Relaxed structures: YNbO4

Hydrostatic pressure was applied to YNbO4. The atoms and the lattice relaxed at each pressure.

YNbO4 (Cmmm), unstable to distortion according to a learned potential, relaxed in LAK (VASP):
{"group": "Cmmm", "cell": {"a": 6.949, "b": 7.169, "c": 3.262}, "sites": [["Nb", "2c", 0, 0.5, 0.5], ["O", "4h", 0.2197, 0, 0.5], ["O", "4i", 0, 0.3222, 0], ["Y", "2a", 0, 0, 0]]}

YNbO4 (Cmmm), at 3 GPa, relaxed in r2SCAN (VASP):
{"group": "Cmmm", "cell": {"a": 6.875, "b": 7.065, "c": 3.221}, "sites": [["Nb", "2c", 0, 0.5, 0.5], ["O", "4h", 0.2191, 0, 0.5], ["O", "4i", 0, 0.3214, 0], ["Y", "2a", 0, 0, 0]]}

YNbO4 (Cmmm), at 3 GPa, relaxed in PBE (VASP):
{"group": "Cmmm", "cell": {"a": 6.91, "b": 7.112, "c": 3.231}, "sites": [["Nb", "2c", 0, 0.5, 0.5], ["O", "4h", 0.2189, 0, 0.5], ["O", "4i", 0, 0.3214, 0], ["Y", "2a", 0, 0, 0]]}

YNbO4 (Cmmm), at 3 GPa, relaxed in LAK (VASP):
{"group": "Cmmm", "cell": {"a": 6.914, "b": 7.113, "c": 3.251}, "sites": [["Nb", "2c", 0, 0.5, 0.5], ["O", "4h", 0.2194, 0, 0.5], ["O", "4i", 0, 0.3215, 0], ["Y", "2a", 0, 0, 0]]}

YNbO4 (Cmmm), at 6 GPa, relaxed in r2SCAN (VASP):
{"group": "Cmmm", "cell": {"a": 6.844, "b": 7.014, "c": 3.211}, "sites": [["Nb", "2c", 0, 0.5, 0.5], ["O", "4h", 0.2189, 0, 0.5], ["O", "4i", 0, 0.3208, 0], ["Y", "2a", 0, 0, 0]]}

YNbO4 (Cmmm), at 6 GPa, relaxed in PBE (VASP):
{"group": "Cmmm", "cell": {"a": 6.876, "b": 7.056, "c": 3.22}, "sites": [["Nb", "2c", 0, 0.5, 0.5], ["O", "4h", 0.2186, 0, 0.5], ["O", "4i", 0, 0.3207, 0], ["Y", "2a", 0, 0, 0]]}

YNbO4 (Cmmm), at 6 GPa, relaxed in LAK (VASP):
{"group": "Cmmm", "cell": {"a": 6.881, "b": 7.062, "c": 3.239}, "sites": [["Nb", "2c", 0, 0.5, 0.5], ["O", "4h", 0.2192, 0, 0.5], ["O", "4i", 0, 0.3209, 0], ["Y", "2a", 0, 0, 0]]}

YNbO4 (Cmmm), at 12 GPa, relaxed in r2SCAN (VASP):
{"group": "Cmmm", "cell": {"a": 6.785, "b": 6.926, "c": 3.192}, "sites": [["Nb", "2c", 0, 0.5, 0.5], ["O", "4h", 0.2183, 0, 0.5], ["O", "4i", 0, 0.3198, 0], ["Y", "2a", 0, 0, 0]]}

YNbO4 (Cmmm), at 12 GPa, relaxed in PBE (VASP):
{"group": "Cmmm", "cell": {"a": 6.813, "b": 6.96, "c": 3.199}, "sites": [["Nb", "2c", 0, 0.5, 0.5], ["O", "4h", 0.2181, 0, 0.5], ["O", "4i", 0, 0.3196, 0], ["Y", "2a", 0, 0, 0]]}

YNbO4 (Cmmm), at 12 GPa, relaxed in LAK (VASP):
{"group": "Cmmm", "cell": {"a": 6.82, "b": 6.973, "c": 3.219}, "sites": [["Nb", "2c", 0, 0.5, 0.5], ["O", "4h", 0.2186, 0, 0.5], ["O", "4i", 0, 0.32, 0], ["Y", "2a", 0, 0, 0]]}
